Ag5Pd3Al (Imm2)

This crystal was built from Au8Al (C2/m) by replacing Au by Pd, then replacing 62.5% of the Pd by Ag in an ordered pattern.

Structure relaxed by r2SCAN in the program VASP. Relaxed separately: PBEsol (VASP) and the machine-learned potential MACE-MPA-0.

Computing times, on virtual CPUs of a shared Intel Xeon server
Method | k-points | One run
r2SCAN (VASP) | 8×8×8 | not given
r2SCAN (GPAW) | 8×8×8 | 8.8 min on 8 CPUs
PBEsol (VASP) | 8×8×8 | not given
MGGAC (VASP) | 8×8×8 | not given
LAK (VASP) | 8×8×8 | not given
MACE-MPA-0 | n/a | under 1 s on 1 CPU
PBEsol+DMFT (w2dynamics) | 10×10×10 | not given
One run is the wall time to compute the 9-atom cell from scratch, at fixed geometry with those k-points, plus any analysis of its bands, orbitals and charges, which differs between methods. DMFT's k-points and times are for primitive cells, which can have fewer atoms, and one run covers its bands and all the iterations of its loop.

The density of states is a broadened average over interpolated bands, and can be 20% or more from the value at the Fermi level itself.

The crystal is orthorhombic (Imm2). Its primitive cell in POSCAR format:
Ag5Pd3Al
1.0
4.6922 -4.3712 0.0407
4.6922 4.3712 0.0407
-1.6344 0 3.5185
Al Ag Pd
1 5 3
Direct
0.0134 0.0134 0.0134
0.6661 0.3352 0.0007
0.3352 0.6661 0.0007
0.3353 0.3353 0.3353
0.9991 0.6635 0.3313
0.6635 0.9991 0.3313
0.6804 0.6804 0.6804
0.9963 0.3107 0.6535
0.3107 0.9963 0.6535

Formation energy (eV/atom): r2SCAN gives −0.202, PBEsol gives −0.207, MACE-MPA-0 gives −0.194
Volume per atom (Å³): r2SCAN gives 16.10, PBEsol gives 15.58, MACE-MPA-0 gives 16.58
Bulk modulus (GPa): MACE-MPA-0 gives 103
Density of states within 0.4 eV of E_F (states/eV per atom): r2SCAN gives 0.28, PBEsol gives 0.30

It has no band gap in r2SCAN. The force field EAM disagrees on the bulk modulus, giving 130 GPa. Dynamical mean-field theory (PBEsol+DMFT in w2dynamics; U = 5.1 eV and J = 0.7 eV on Pd d) describes the paramagnet at 600 K. Such results depend on U and J. The paramagnet is a Fermi liquid. It has a mass enhancement of 1.0 and no large unscreened d moment.

At 0 K, MACE-MPA-0 finds no imaginary vibration in a supercell of 72 atoms. Its r2SCAN energy of mixing from Pd8Al and Ag8Al in the I4/mmm structure is −75 meV/atom.